Relaxed structures: SnS

In SnS, every Sn atom was replaced by Ge or Pb. Each began in the structure of SnS, and the atoms and the lattice relaxed within its symmetry.

GeS (Cmcm), held on the lattice of SnS, relaxed in rev-vdW-DF2 (VASP):
{"group": "Cmcm", "cell": {"a": 4.085, "b": 11.509, "c": 4.1}, "sites": [["Ge", "4c", 0, 0.1468, 0.25], ["S", "4c", 0, 0.3511, 0.25]]}
